Crystal record: In2YAl2N5 (I-4m2)

In2YAl2N5 was modelled from In2GaAl2N5 (I-4m2; itself made from AlN by substitution) by replacing Ga by Y.

r2SCAN: meta-GGA DFT (VASP), gave the structure
PBEsol: plane-wave DFT (VASP), relaxed for itself
PET-OMAD-S: machine-learned potential, relaxed for itself

Computing times, on virtual CPUs of a shared Intel Xeon server
Method | k-points | One run
r2SCAN (VASP) | 8×8×8 | 6.4 min on 1 CPU
PBEsol (VASP) | 8×8×8 | 2.8 min on 1 CPU
r2SCAN+rVV10 (VASP) | 8×8×8 | 6.5 min on 2 CPUs
PET-OMAD-S | n/a | under 1 s on 1 CPU
One run is the wall time to compute the 10-atom cell from scratch, at fixed geometry with those k-points, plus any analysis of its bands, orbitals and charges, which differs between methods.

The crystal is tetragonal, I-4m2 (No. 119), with a = 3.389 Å, c = 24.042 Å. Its sites are N 2c (0, 1/2, 1/4), 4f (1/2, 0, 0.1398), 4f (0, 1/2, 0.0600); Al 4e (0, 0, 0.3993); Y 2a (0, 0, 0); In 4e (0, 0, 0.1952). Y has 4 N at 2.22 Å; Al has 4 N at 1.94 to 1.96 Å; In has 4 N at 2.15 Å.

Property | Method and value
Band gap (eV) | r2SCAN gives 1.30, PBEsol gives 0.90
Formation energy (eV/atom) | r2SCAN gives −0.923, PBEsol gives −0.803, PET-OMAD-S gives −0.801
Volume per atom (Å³) | r2SCAN gives 13.80, PBEsol gives 13.72, PET-OMAD-S gives 13.72
Bulk modulus (GPa) | PET-OMAD-S gives 149
Harmonic-mean electron mass (m_e) | r2SCAN gives 0.196, PBEsol gives 0.165
Harmonic-mean hole mass (m_e) | r2SCAN gives 0.77, PBEsol gives 0.75

In r2SCAN the gap is indirect; the valence edge is mainly N p; the conduction edge is mainly N s and In s.

At 0 K, PET-OMAD-S finds no imaginary vibration in a supercell of 40 atoms.